Relaxed structures: Sc4PAsBi2

One point defect at a time was put into Sc4PAsBi2: Sc vacancy (next to 2 As, 3 Bi and 1 P); Sc vacancy (next to 1 As, 3 Bi and 2 P). The perfect cell has 32 atoms. Its lattice was held, and the atoms relaxed.

Sc4PAsBi2 (P2/m), relaxed in r2SCAN:
{"group": "P2/m", "cell": {"a": 6.883, "b": 3.978, "c": 7.127, "beta": 108.81}, "sites": [["As", "1f", 0, 0.5, 0.5], ["Bi", "1a", 0, 0, 0], ["Bi", "1e", 0.5, 0.5, 0], ["P", "1g", 0.5, 0, 0.5], ["Sc", "2m", 0.2441, 0, 0.7188], ["Sc", "2n", 0.2652, 0.5, 0.2835]]}

A neutral Sc vacancy (next to 2 As, 3 Bi and 1 P) in Sc4PAsBi2 (P2/m), 32-atom cell, relaxed in r2SCAN:
31
Lattice="4.5937 0 6.7403 -6.8826 7.9559 0.0087 -6.8826 -7.9559 0.0087" pbc="T T T"
Bi -6.898 -4.017 0.018
Bi -0.006 0 0.012
Bi -6.898 4.017 0.018
Sc -2.341 -3.969 1.909
Sc -9.166 0 1.902
Sc -2.341 3.969 1.909
Sc -5.736 -6.013 1.994
Sc -5.7 -2.009 1.95
Sc -2.281 0 1.988
Sc -5.7 2.009 1.95
Sc -5.736 6.013 1.994
P -11.347 0 3.321
P -4.6 -4.004 3.391
As -8.024 -1.99 3.381
As -1.18 -2.031 3.372
P -4.577 0 3.413
As -8.024 1.99 3.381
As -1.18 2.031 3.372
P -4.6 4.004 3.391
Sc -3.492 -6.015 4.815
Sc -6.874 -4.002 4.845
Sc -3.439 -2.015 4.824
Sc -3.439 2.015 4.824
Sc -6.874 4.002 4.845
Sc -3.492 6.015 4.815
Sc -6.831 0 4.859
Bi 1.053 -1.836 6.687
Bi -2.076 0 6.672
Bi 1.053 1.836 6.687
Bi -5.723 -1.997 6.751
Bi -5.723 1.997 6.751

A neutral Sc vacancy (next to 2 As, 3 Bi and 1 P) in Sc4PAsBi2 (P2/m), 32-atom cell, relaxed in PBEsol:
31
Lattice="4.5128 0 6.753 -6.7599 7.7986 0.0077 -6.7599 -7.7986 0.0077" pbc="T T T"
Bi -6.772 -3.94 0.016
Bi -10.138 -1.971 0.019
Bi -0.011 0 0.007
Bi -10.138 1.971 0.019
Bi -6.772 3.94 0.016
Sc -2.293 -3.865 1.935
Sc -9.007 0 1.915
Sc -2.293 3.865 1.935
Sc -5.626 -5.892 2.018
Sc -5.593 -1.964 1.98
Sc -2.247 0 2.012
Sc -5.593 1.964 1.98
Sc -5.626 5.892 2.018
P -11.169 0 3.342
P -4.511 -3.921 3.39
As -7.883 -1.957 3.379
As -1.138 -1.952 3.416
P -4.499 0 3.417
As -7.883 1.957 3.379
As -1.138 1.952 3.416
P -4.511 3.921 3.39
Sc -3.42 -5.887 4.789
Sc -6.742 -3.92 4.825
Sc -3.398 -1.976 4.808
Sc -6.709 0 4.843
Sc -3.398 1.976 4.808
Sc -6.742 3.92 4.825
Sc -3.42 5.887 4.789
Bi 1.022 -1.756 6.674
Bi -2.038 0 6.674
Bi 1.022 1.756 6.674

A neutral Sc vacancy (next to 1 As, 3 Bi and 2 P) in Sc4PAsBi2 (P2/m), 32-atom cell, relaxed in r2SCAN:
31
Lattice="4.5937 0 6.7403 -6.8826 7.9559 0.0087 -6.8826 -7.9559 0.0087" pbc="T T T"
Bi -6.889 -0.001 0.015
Bi -6.889 3.979 0.015
Bi -6.799 -7.811 0.057
Bi -6.799 -4.122 0.057
Bi -10.558 1.989 0.099
Sc -2.362 -3.955 1.915
Sc -5.677 -2.009 1.936
Sc -9.245 -0.023 1.923
Sc -2.302 0.044 1.918
Sc -5.723 1.989 1.918
Sc -2.302 3.933 1.918
Sc -5.677 5.987 1.936
P -4.529 -3.881 3.417
As -8.013 -2.01 3.367
As -1.13 -1.968 3.359
P -4.59 0.009 3.381
As -8.044 1.989 3.35
As -1.225 1.989 3.41
P -4.59 3.969 3.381
P -4.529 7.859 3.417
Sc -3.523 -5.967 4.734
Sc -6.809 -4.012 4.777
Sc -3.447 -1.968 4.827
Sc -6.853 -0.014 4.829
Sc 0.073 0.034 4.768
Sc -3.508 1.989 4.849
Sc -6.853 3.992 4.829
Sc -3.447 5.946 4.827
Bi -5.718 -2.024 6.743
Bi 1.165 -1.954 6.735
Bi 1.154 1.989 6.726

A neutral Sc vacancy (next to 1 As, 3 Bi and 2 P) in Sc4PAsBi2 (P2/m), 32-atom cell, relaxed in PBEsol:
31
Lattice="4.5128 0 6.753 -6.7599 7.7986 0.0077 -6.7599 -7.7986 0.0077" pbc="T T T"
Bi -6.668 -7.609 0.077
Bi -6.668 -4.089 0.077
Bi -10.378 1.95 0.106
Sc -2.31 -3.875 1.935
Sc -9.07 -0.024 1.942
Sc -5.576 -1.964 1.965
Sc -2.281 0.036 1.953
Sc -5.613 1.95 1.954
Sc -2.281 3.863 1.953
Sc -5.576 5.864 1.965
P -4.465 -3.833 3.392
As -7.874 -1.967 3.377
As -1.114 -1.932 3.369
P -4.505 0.003 3.393
As -7.897 1.95 3.356
As -1.173 1.95 3.394
P -4.505 3.897 3.393
P -4.465 7.732 3.392
Sc -3.463 -5.849 4.714
Sc -6.686 -3.931 4.768
Sc -3.391 -1.947 4.815
Sc -6.725 -0.012 4.813
Sc 0.074 0.032 4.761
Sc -3.444 1.95 4.839
Sc -6.725 3.911 4.813
Sc -3.391 5.847 4.815
Bi 1.142 -1.914 6.747
Bi 1.137 1.95 6.745
Bi -5.618 -1.985 6.754
Bi -2.247 -0.007 6.76
Bi -2.247 3.906 6.76
